Relaxed structures: ZnIn2SnO6

In ZnIn2SnO6, every Sn atom was replaced by Si or Ge. Each began in the structure of ZnIn2SnO6, and the atoms and the lattice relaxed within its symmetry.

ZnIn2SnO6 (P-6m2), unstable to distortion according to a learned potential, relaxed in r2SCAN (VASP):
{"group": "P-6m2", "cell": {"a": 3.524, "c": 11.862}, "sites": [["In", "2g", 0, 0, 0.2753], ["O", "1a", 0, 0, 0], ["O", "1b", 0, 0, 0.5], ["O", "2h", "1/3", "2/3", 0.1663], ["O", "2i", "2/3", "1/3", 0.3254], ["Sn", "1c", "1/3", "2/3", 0], ["Zn", "1f", "2/3", "1/3", 0.5]]}

ZnIn2SnO6 (P-6m2), unstable to distortion according to a learned potential, relaxed in PBEsol (GPAW):
{"group": "P-6m2", "cell": {"a": 3.515, "c": 11.831}, "sites": [["In", "2g", 0, 0, 0.2744], ["O", "1a", 0, 0, 0], ["O", "1b", 0, 0, 0.5], ["O", "2h", "1/3", "2/3", 0.1668], ["O", "2i", "2/3", "1/3", 0.3258], ["Sn", "1c", "1/3", "2/3", 0], ["Zn", "1f", "2/3", "1/3", 0.5]]}

ZnIn2SnO6 (P-6m2), unstable to distortion according to a learned potential, relaxed in PBEsol+D3(BJ) (VASP):
{"group": "P-6m2", "cell": {"a": 3.512, "c": 11.75}, "sites": [["In", "2g", 0, 0, 0.2752], ["O", "1a", 0, 0, 0], ["O", "1b", 0, 0, 0.5], ["O", "2h", "1/3", "2/3", 0.1683], ["O", "2i", "2/3", "1/3", 0.3264], ["Sn", "1c", "1/3", "2/3", 0], ["Zn", "1f", "2/3", "1/3", 0.5]]}

ZnIn2SiO6 (P-6m2), unstable to distortion according to a learned potential, relaxed in r2SCAN (VASP) (doubtful):
{"group": "P-6m2", "cell": {"a": 3.348, "c": 11.954}, "sites": [["In", "2g", 0, 0, 0.2512], ["O", "1a", 0, 0, 0], ["O", "1b", 0, 0, 0.5], ["O", "2h", "1/3", "2/3", 0.1377], ["O", "2i", "2/3", "1/3", 0.3116], ["Si", "1c", "1/3", "2/3", 0], ["Zn", "1f", "2/3", "1/3", 0.5]]}

ZnIn2SiO6 (P-6m2), unstable to distortion according to a learned potential, relaxed in PBEsol (GPAW):
{"group": "P-6m2", "cell": {"a": 3.339, "c": 11.974}, "sites": [["In", "2g", 0, 0, 0.2514], ["O", "1a", 0, 0, 0], ["O", "1b", 0, 0, 0.5], ["O", "2h", "1/3", "2/3", 0.1393], ["O", "2i", "2/3", "1/3", 0.3133], ["Si", "1c", "1/3", "2/3", 0], ["Zn", "1f", "2/3", "1/3", 0.5]]}

ZnIn2SiO6 (P-6m2), unstable to distortion according to a learned potential, relaxed in PBEsol+D3(BJ) (VASP):
{"group": "P-6m2", "cell": {"a": 3.331, "c": 11.852}, "sites": [["In", "2g", 0, 0, 0.2523], ["O", "1a", 0, 0, 0], ["O", "1b", 0, 0, 0.5], ["O", "2h", "1/3", "2/3", 0.1397], ["O", "2i", "2/3", "1/3", 0.3146], ["Si", "1c", "1/3", "2/3", 0], ["Zn", "1f", "2/3", "1/3", 0.5]]}

ZnIn2GeO6 (P-6m2), unstable to distortion according to a learned potential, relaxed in PBEsol (GPAW):
{"group": "P-6m2", "cell": {"a": 3.392, "c": 11.992}, "sites": [["Ge", "1c", "1/3", "2/3", 0], ["In", "2g", 0, 0, 0.2589], ["O", "1a", 0, 0, 0], ["O", "1b", 0, 0, 0.5], ["O", "2h", "1/3", "2/3", 0.1506], ["O", "2i", "2/3", "1/3", 0.3191], ["Zn", "1f", "2/3", "1/3", 0.5]]}

ZnIn2GeO6 (P-6m2), unstable to distortion according to a learned potential, relaxed in PBEsol+D3(BJ) (VASP):
{"group": "P-6m2", "cell": {"a": 3.39, "c": 11.884}, "sites": [["Ge", "1c", "1/3", "2/3", 0], ["In", "2g", 0, 0, 0.2604], ["O", "1a", 0, 0, 0], ["O", "1b", 0, 0, 0.5], ["O", "2h", "1/3", "2/3", 0.1521], ["O", "2i", "2/3", "1/3", 0.3204], ["Zn", "1f", "2/3", "1/3", 0.5]]}

ZnIn2GeO6 (P-6m2), held on the lattice of ZnIn2SnO6, relaxed in r2SCAN (VASP):
{"group": "P-6m2", "cell": {"a": 3.524, "c": 11.86}, "sites": [["Ge", "1c", "1/3", "2/3", 0], ["In", "2g", 0, 0, 0.2614], ["O", "1a", 0, 0, 0], ["O", "1b", 0, 0, 0.5], ["O", "2h", "1/3", "2/3", 0.1502], ["O", "2i", "2/3", "1/3", 0.3155], ["Zn", "1f", "2/3", "1/3", 0.5]]}

ZnIn2GeO6 (P-6m2), held on the lattice of ZnIn2SnO6, relaxed in PBEsol (GPAW):
{"group": "P-6m2", "cell": {"a": 3.515, "c": 11.83}, "sites": [["Ge", "1c", "1/3", "2/3", 0], ["In", "2g", 0, 0, 0.2622], ["O", "1a", 0, 0, 0], ["O", "1b", 0, 0, 0.5], ["O", "2h", "1/3", "2/3", 0.1526], ["O", "2i", "2/3", "1/3", 0.3176], ["Zn", "1f", "2/3", "1/3", 0.5]]}

ZnIn2GeO6 (P-6m2), held on the lattice of ZnIn2SnO6, relaxed in PBEsol+D3(BJ) (VASP):
{"group": "P-6m2", "cell": {"a": 3.512, "c": 11.751}, "sites": [["Ge", "1c", "1/3", "2/3", 0], ["In", "2g", 0, 0, 0.2634], ["O", "1a", 0, 0, 0], ["O", "1b", 0, 0, 0.5], ["O", "2h", "1/3", "2/3", 0.1538], ["O", "2i", "2/3", "1/3", 0.3186], ["Zn", "1f", "2/3", "1/3", 0.5]]}
